Computed properties of HgAlInO2Se2 (C2)

This crystal was derived from HgAl2S2Se2 (C2; itself made from HgAl2S4 by substitution) by replacing 50% of the Al by In in an ordered pattern, then replacing S by O.

Method
Our DFT code relaxed the cell in PBE, with our DFT code's soft PAW datasets, plane waves to 420 eV, Gaussian smearing of 0.02 eV. That geometry also served for the hybrid HSE06@PBE (GPAW). A copy was also relaxed with the machine-learned potential SevenNet-l3i5.

Computing times, on virtual CPUs of a shared Intel Xeon (Granite Rapids) server
Method | k-points | One run
PBE (our DFT code) | 5×5×6 | 1.7 min on 1 CPU
HSE06@PBE (GPAW) | 3×3×3 | not given
SevenNet-l3i5 | n/a | under 1 s on 1 CPU
One run is the wall time to compute the 7-atom cell from scratch, at fixed geometry with those k-points, plus any analysis of its bands, orbitals and charges, which differs between methods.

A machine-learned potential finds that this structure, once disturbed, distorts and gains at least 7 meV per atom. The HSE06@PBE k-mesh misses a band edge, which was reached by a step of 0.54 eV along the PBE bands. Spin-orbit coupling is left out of the properties listed below, though the crystal holds Hg.

Structure
The crystal is monoclinic (C2). Its primitive cell in extended XYZ format, in Å:
7
Lattice="-0.1375 5.1546 -3.9094 -0.1375 -5.1546 -3.9094 -3.9986 0 3.7691" pbc="T T T"
In -2.137 -2.398 -2.025
Al -0.138 -0.491 -3.909
O -3.821 -1.261 -1.658
O -0.453 -1.261 -2.391
Se -2.358 1.254 -0.239
Se -1.916 1.254 -3.811
Hg -0.138 -4.828 -3.909

Properties
Method | Band gap (eV) | Formation energy (eV/atom) | Volume per atom (Å³) | Highest TO phonon at Γ (cm⁻¹)
PBE | 0.84 | −1.039 | 23.79 | 811
HSE06@PBE | 1.70 | n/a | n/a | n/a
SevenNet-l3i5 | n/a | −1.036 | 23.32 | 735

In PBE the gap is indirect; the valence edge is mainly Se p.

Stability
At 0 K, PBE finds it unstable, with imaginary vibration at the zone centre (down to 37i cm⁻¹).